KAg2TlSe2 (P-3m1)

KAg2TlSe2 was built from NaAg2TlSe2 (P-3m1) by replacing Na by K.

Method
We optimised the atoms and lattice with plane-wave PBEsol in VASP, keeping the symmetry. For comparison we relaxed it with the hybrid HSE06 (VASP), the machine-learned potential PET-OMat-S and r2SCAN (VASP).

Computing times, on virtual CPUs of a shared Intel Xeon server
Method | k-points | One run
PBEsol (VASP) | 7×7×3 | 64 s on 1 CPU
r2SCAN (VASP) | 7×7×3 | 2.9 min on 1 CPU
TPSSh (VASP) | 4×4×2 | 97 s on 16 CPUs
HSE06 (VASP) | 4×4×2 | 2.2 min on 12 CPUs
PET-OMat-S | n/a | under 1 s on 1 CPU
One run is the wall time to compute the 6-atom cell from scratch, at fixed geometry with those k-points, plus any analysis of its bands, orbitals and charges, which differs between methods. Semilocal runs correct the energies, forces and stresses of TPSSh (VASP) and HSE06 (VASP) for a coarse k-mesh, and a single run's time leaves them out.

Spin-orbit coupling is left out of the properties listed below, though the crystal holds Tl. The HSE06 k-mesh is coarse, which can put its gap about 0.1 eV off.

Structure
The crystal is trigonal (P-3m1). Its primitive cell in fractional coordinates:
a, b, c = 4.46, 4.46, 8.952 Å; α, β, γ = 90°, 90°, 120°
K 0 0 0
Se 0.3333 0.6667 0.7527
Se 0.6667 0.3333 0.2473
Ag 0.3333 0.6667 0.2811
Ag 0.6667 0.3333 0.7189
Tl 0 0 0.5

Stability
At 0 K, PBEsol finds no imaginary vibration at the zone centre.

Properties
Property | PBEsol | HSE06 | PET-OMat-S | r2SCAN
Band gap (eV) | 0.00 | 0.88 | n/a | 0.41
Formation energy (eV/atom) | −0.441 | −0.567 | −0.481 | −0.573
Volume per atom (Å³) | 25.70 | 27.44 | 27.99 | 26.74
Bulk modulus (GPa) | 36 | n/a | 28 | 35
Harmonic-mean electron mass (m_e) | n/a | 0.112 | n/a | 0.075
Harmonic-mean hole mass (m_e) | n/a | 0.58 | n/a | 0.53
Shear modulus (GPa) | 17 | n/a | 14 | 17
Debye temperature from elasticity (K) | 178 | n/a | 163 | 179
Highest TO phonon at Γ (cm⁻¹) | 159 | n/a | 144 | 151

It has no band gap in PBEsol. GAM in the program VASP disagrees on the volume per atom, giving 30.57 Å³.